Crystal record: VRuAuZn (F-43m)

This crystal was derived from VRuRhZn (F-43m) by replacing Rh by Au.

Method
We optimised the atoms and lattice with plane-wave r2SCAN in our DFT code, keeping the symmetry. For comparison we relaxed it with the hybrid HSE06 (our DFT code) and PBEsol (our DFT code).

Computing times, on virtual CPUs of a shared AMD EPYC server
Method | k-points | One run
r2SCAN (our DFT code) | 11×11×11 | 70 s on 1 CPU
r2SCAN (VASP) | 11×11×11 | not given
PBEsol (our DFT code) | 11×11×11 | 33 s on 1 CPU
r2SCAN (our DFT code, second run) | 11×11×11 | 39 s on 1 CPU
HSEsol (our DFT code) | 9×9×9 | 51 s on 8 CPUs
HSE06 (our DFT code) | 9×9×9 | 51 s on 8 CPUs
PBEsol+DMFT (w2dynamics) | 18×18×18 | not given
One run is the wall time to compute the 4-atom cell from scratch, at fixed geometry with those k-points, plus any analysis of its bands, orbitals and charges, which differs between methods. DMFT's k-points and times are for primitive cells, which can have fewer atoms, and one run covers its bands and all the iterations of its loop.

A machine-learned potential finds that this structure, once disturbed, distorts and gains at least 94 meV per atom. r2SCAN tends to overstate a metal's moments. HSE06 tends to make a metal's bands too wide and its moments too large, so a GGA is often nearer to measurement. The density of states is a broadened average over interpolated bands, and can be 20% or more from the value at the Fermi level itself. Bulk VRuAuZn was computed with parallel spins. At its relaxed geometry under PBEsol, one antiparallel start ends about 20 meV per magnetic atom higher, and no other order was tried. That test may not hold for r2SCAN, which finds much larger moments.

Structure
data_VRuAuZn
_symmetry_space_group_name_H-M 'F-43m'
_symmetry_Int_Tables_number 216
_cell_length_a 6.143
_cell_length_b 6.143
_cell_length_c 6.143
_cell_angle_alpha 90
_cell_angle_beta 90
_cell_angle_gamma 90
loop_
_atom_site_label
_atom_site_fract_x
_atom_site_fract_y
_atom_site_fract_z
V1 0 0 0
Zn1 0 0 0.5
Ru1 0.25 0.25 0.25
Au1 0.25 0.25 0.75

Stability
At 0 K, PBEsol finds it unstable against strain, though HSE06 finds no imaginary vibration at the zone centre.

Properties
Formation energy (eV/atom): r2SCAN gives −0.061, HSE06 gives −0.155, PBEsol gives 0.009
Spin moment per atom (μB): r2SCAN gives 0.49, HSE06 gives 0.50, PBEsol gives 0.32
Volume per atom (Å³): r2SCAN gives 14.49, HSE06 gives 14.68, PBEsol gives 14.17
Density of states at E_F (states/eV per atom): r2SCAN gives 0.73, HSE06 gives 0.19, PBEsol gives 1.13

It has no band gap in r2SCAN, and the states at the Fermi level are mainly V d and Ru d. It has none in HSEsol or HSE06 either. Dynamical mean-field theory (PBEsol+DMFT in w2dynamics; U = 4.7 eV and J = 0.62 eV on Ru d; U = 4.9 eV and J = 0.64 eV on V d) describes the paramagnet at 600 K. Such results depend on U and J. The paramagnet is a metal whose quasiparticles are damped, so its mass enhancement is rough. It has a mass enhancement of 1.8 and unscreened d moments of up to 1.2 μB.